Crystal record: VWZr2C4 (R-3m)

This crystal was derived from NbWTi2C4 (R-3m; itself made from WTi3C4 by substitution) by replacing Nb by V, then replacing Ti by Zr.

r2SCAN: meta-GGA DFT (VASP), gave the structure
PBEsol: plane-wave DFT (VASP), relaxed for itself
RPA@r2SCAN: random-phase approximation (VASP), at the r2SCAN geometry

Computing times, on virtual CPUs of a shared Intel Xeon server
Method | k-points | One run
r2SCAN (VASP) | 14×14×4 | not given
PBEsol (VASP) | 14×14×4 | not given
RPA@r2SCAN (VASP) | n/a | not given
PBEsol+DMFT (w2dynamics) | 12×12×12 | 10 min on 8 CPUs
One run is the wall time to compute the 8-atom cell from scratch, at fixed geometry with those k-points, plus any analysis of its bands, orbitals and charges, which differs between methods. The RPA's time for a cell covers about twenty starts of its program, on the primitive cell and several k-meshes, which count as one run. DMFT's k-points and times are for primitive cells, which can have fewer atoms, and one run covers its bands and all the iterations of its loop.

The formation energy's elemental references include diamond-cubic C. The RPA's numerical error is about 5 meV per atom in a crystal with a clear gap and 15 in one without, or at times three times that, so it doesn't resolve smaller differences. Optical values are for the mean permittivity over polarisations, from direct transitions, broadened by 0.1 eV or more, and lack excitons, local fields and phonons. They have a k-mesh of their own (20×20×6), which can leave them a few per cent off. Free electrons have Gaussian fillings of 0.2 eV here, and an assumed damping of 0.1 eV. In tests on known metals, the reflectance of orange or red light was typically 5 points off, but up to 30 in coloured ones such as copper and gold. In tests on known crystals, the index and extinction at 193 nm were typically 0.1 off, and at times 0.6.

Formation energy (eV/atom): r2SCAN gives −0.629, PBEsol gives −0.562, RPA@r2SCAN gives −0.585
Volume per atom (Å³): r2SCAN gives 11.23, PBEsol gives 10.98
Reflectance at 589 nm (%): r2SCAN gives 46.3, PBEsol gives 47.3
Refractive index at 589 nm: r2SCAN gives 3.01, PBEsol gives 3.18
Extinction coefficient at 193 nm: r2SCAN gives 2.22, PBEsol gives 2.32

It has no band gap in r2SCAN. Dynamical mean-field theory (PBEsol+DMFT in w2dynamics; U = 4.9 eV and J = 0.64 eV on V d) describes the paramagnet at 600 K. Such results depend on U and J. The paramagnet is a Fermi liquid. It has a mass enhancement of 1.1 and no large unscreened d moment.

At 0 K, the machine-learned potential MACE-MPA-0 finds no imaginary vibration in a supercell of 32 atoms.

The crystal is trigonal (R-3m). Its primitive cell in POSCAR format:
VWZr2C4
1.0
-3.1633 0 0
-1.5816 -2.7395 0
1.5816 0.9131 10.3631
C Zr V W
4 2 1 1
Direct
0.8702 0.8702 0.6106
0.6275 0.6275 0.8824
0.3725 0.3725 0.1176
0.1298 0.1298 0.3894
0.7521 0.7521 0.2564
0.2479 0.2479 0.7436
0.5 0.5 0.5
0 0 0